Computed properties of MgYAlPb2 (P3m1)

This crystal was modelled from MgYAlGe2 (P3m1) by replacing Ge by Pb.

Method
We optimised the atoms and lattice with plane-wave r2SCAN in our DFT code, keeping the symmetry. For comparison we relaxed it with the hybrid HSE06 (our DFT code) and PBEsol (our DFT code).

Computing times, on virtual CPUs of a shared AMD EPYC server
Method | k-points | One run
r2SCAN (our DFT code) | 10×10×5 | 45 s on 1 CPU
r2SCAN (VASP) | 10×10×5 | not given
PBEsol (our DFT code) | 10×10×5 | 30 s on 1 CPU
r2SCAN+SOC (our DFT code) | 10×10×5 | 81 s on 1 CPU
HSE06 (our DFT code) | 8×8×4 | 50 s on 4 CPUs
HSE03 (our DFT code) | 8×8×4 | 47 s on 4 CPUs
One run is the wall time to compute the 5-atom cell from scratch, at fixed geometry with those k-points, plus any analysis of its bands, orbitals and charges, which differs between methods.

HSE06 tends to make a metal's bands too wide and its moments too large, so a GGA is often nearer to measurement. The density of states is a broadened average over interpolated bands, and can be 20% or more from the value at the Fermi level itself.

Structure
data_MgYAlPb2
_symmetry_space_group_name_H-M 'P3m1'
_symmetry_Int_Tables_number 156
_cell_length_a 4.609
_cell_length_b 4.609
_cell_length_c 7.399
_cell_angle_alpha 90
_cell_angle_beta 90
_cell_angle_gamma 120
loop_
_atom_site_label
_atom_site_fract_x
_atom_site_fract_y
_atom_site_fract_z
Mg1 0.3333 0.6667 0.3612
Al1 0.6667 0.3333 0.6174
Pb1 0.3333 0.6667 0.7594
Pb2 0.6667 0.3333 0.2303
Y1 0 0 0.0024

Properties
Formation energy (eV/atom): r2SCAN gives −0.286, HSE06 gives −0.261, PBEsol gives −0.176
Volume per atom (Å³): r2SCAN gives 27.23, HSE06 gives 27.16, PBEsol gives 26.69
Bulk modulus (GPa): HSE06 gives 52, PBEsol gives 52
Density of states at E_F (states/eV per atom): r2SCAN gives 0.16, HSE06 gives 0.14, PBEsol gives 0.21
Shear modulus (GPa): HSE06 gives 28, PBEsol gives 25
Debye temperature from elasticity (K): HSE06 gives 224, PBEsol gives 212

It has no band gap in r2SCAN, and the states at the Fermi level are mainly Y d and Pb p. It has none in HSE06 or HSE03 either.

Stability
At 0 K, r2SCAN finds no imaginary vibration at the zone centre.